Relaxed structures: Zr2Pt3S5Se5

In Zr2Pt3S5Se5, every Zr atom was replaced by Sn or Hf. Each began in the structure of Zr2Pt3S5Se5, and the atoms and the lattice relaxed within its symmetry.

Zr2Pt3S5Se5 (P3m1), relaxed in r2SCAN+D3(BJ) (VASP):
{"group": "P3m1", "cell": {"a": 3.669, "c": 27.894}, "sites": [["Pt", "1a", 0, 0, 0.2038], ["Pt", "1a", 0, 0, 0.6036], ["Pt", "1a", 0, 0, 0.7982], ["S", "1b", "1/3", "2/3", 0.052], ["S", "1b", "1/3", "2/3", 0.2462], ["S", "1b", "1/3", "2/3", 0.4509], ["S", "1b", "1/3", "2/3", 0.8409], ["S", "1c", "2/3", "1/3", 0.3474], ["Se", "1b", "1/3", "2/3", 0.6511], ["Se", "1c", "2/3", "1/3", 0.1569], ["Se", "1c", "2/3", "1/3", 0.5557], ["Se", "1c", "2/3", "1/3", 0.7515], ["Se", "1c", "2/3", "1/3", 0.9422], ["Zr", "1a", 0, 0, 0.0009], ["Zr", "1a", 0, 0, 0.3989]]}

Zr2Pt3S5Se5 (P3m1), relaxed in rev-vdW-DF2 (VASP):
{"group": "P3m1", "cell": {"a": 3.685, "c": 27.363}, "sites": [["Pt", "1a", 0, 0, 0.2037], ["Pt", "1a", 0, 0, 0.6057], ["Pt", "1a", 0, 0, 0.7967], ["S", "1b", "1/3", "2/3", 0.052], ["S", "1b", "1/3", "2/3", 0.2472], ["S", "1b", "1/3", "2/3", 0.4535], ["S", "1b", "1/3", "2/3", 0.8405], ["S", "1c", "2/3", "1/3", 0.3473], ["Se", "1b", "1/3", "2/3", 0.6545], ["Se", "1c", "2/3", "1/3", 0.1554], ["Se", "1c", "2/3", "1/3", 0.5562], ["Se", "1c", "2/3", "1/3", 0.7485], ["Se", "1c", "2/3", "1/3", 0.9392], ["Zr", "1a", 0, 0, 0.4], ["Zr", "1a", 0, 0, 0.9997]]}

Zr2Pt3S5Se5 (P3m1), relaxed in HSE06+D3 (VASP):
{"group": "P3m1", "cell": {"a": 3.655, "c": 28.318}, "sites": [["Pt", "1a", 0, 0, 0.2035], ["Pt", "1a", 0, 0, 0.6051], ["Pt", "1a", 0, 0, 0.7972], ["S", "1b", "1/3", "2/3", 0.05], ["S", "1b", "1/3", "2/3", 0.2447], ["S", "1b", "1/3", "2/3", 0.4509], ["S", "1b", "1/3", "2/3", 0.8386], ["S", "1c", "2/3", "1/3", 0.3491], ["Se", "1b", "1/3", "2/3", 0.6514], ["Se", "1c", "2/3", "1/3", 0.1578], ["Se", "1c", "2/3", "1/3", 0.5586], ["Se", "1c", "2/3", "1/3", 0.7517], ["Se", "1c", "2/3", "1/3", 0.9419], ["Zr", "1a", 0, 0, 0.3998], ["Zr", "1a", 0, 0, 0.9996]]}

Sn2Pt3S5Se5 (P3m1), relaxed in r2SCAN+D3(BJ) (VASP):
{"group": "P3m1", "cell": {"a": 3.675, "c": 27.982}, "sites": [["Pt", "1a", 0, 0, 0.2046], ["Pt", "1a", 0, 0, 0.6037], ["Pt", "1a", 0, 0, 0.7971], ["S", "1b", "1/3", "2/3", 0.0532], ["S", "1b", "1/3", "2/3", 0.2467], ["S", "1b", "1/3", "2/3", 0.4509], ["S", "1b", "1/3", "2/3", 0.8395], ["S", "1c", "2/3", "1/3", 0.3467], ["Se", "1b", "1/3", "2/3", 0.6509], ["Se", "1c", "2/3", "1/3", 0.1579], ["Se", "1c", "2/3", "1/3", 0.5561], ["Se", "1c", "2/3", "1/3", 0.7506], ["Se", "1c", "2/3", "1/3", 0.943], ["Sn", "1a", 0, 0, 0.0006], ["Sn", "1a", 0, 0, 0.3985]]}

Sn2Pt3S5Se5 (P3m1), relaxed in rev-vdW-DF2 (VASP):
{"group": "P3m1", "cell": {"a": 3.72, "c": 26.93}, "sites": [["Pt", "1a", 0, 0, 0.2051], ["Pt", "1a", 0, 0, 0.6048], ["Pt", "1a", 0, 0, 0.795], ["S", "1b", "1/3", "2/3", 0.0561], ["S", "1b", "1/3", "2/3", 0.2486], ["S", "1b", "1/3", "2/3", 0.4545], ["S", "1b", "1/3", "2/3", 0.839], ["S", "1c", "2/3", "1/3", 0.3447], ["Se", "1b", "1/3", "2/3", 0.6537], ["Se", "1c", "2/3", "1/3", 0.1567], ["Se", "1c", "2/3", "1/3", 0.5553], ["Se", "1c", "2/3", "1/3", 0.7469], ["Se", "1c", "2/3", "1/3", 0.9398], ["Sn", "1a", 0, 0, 0.0006], ["Sn", "1a", 0, 0, 0.3991]]}

Sn2Pt3S5Se5 (P3m1), relaxed in HSE06+D3 (VASP):
{"group": "P3m1", "cell": {"a": 3.659, "c": 28.411}, "sites": [["Pt", "1a", 0, 0, 0.2042], ["Pt", "1a", 0, 0, 0.605], ["Pt", "1a", 0, 0, 0.7961], ["S", "1b", "1/3", "2/3", 0.0512], ["S", "1b", "1/3", "2/3", 0.2452], ["S", "1b", "1/3", "2/3", 0.4505], ["S", "1b", "1/3", "2/3", 0.8373], ["S", "1c", "2/3", "1/3", 0.3487], ["Se", "1b", "1/3", "2/3", 0.651], ["Se", "1c", "2/3", "1/3", 0.1588], ["Se", "1c", "2/3", "1/3", 0.5587], ["Se", "1c", "2/3", "1/3", 0.7508], ["Se", "1c", "2/3", "1/3", 0.9434], ["Sn", "1a", 0, 0, 0.3993], ["Sn", "1a", 0, 0, 0.9998]]}
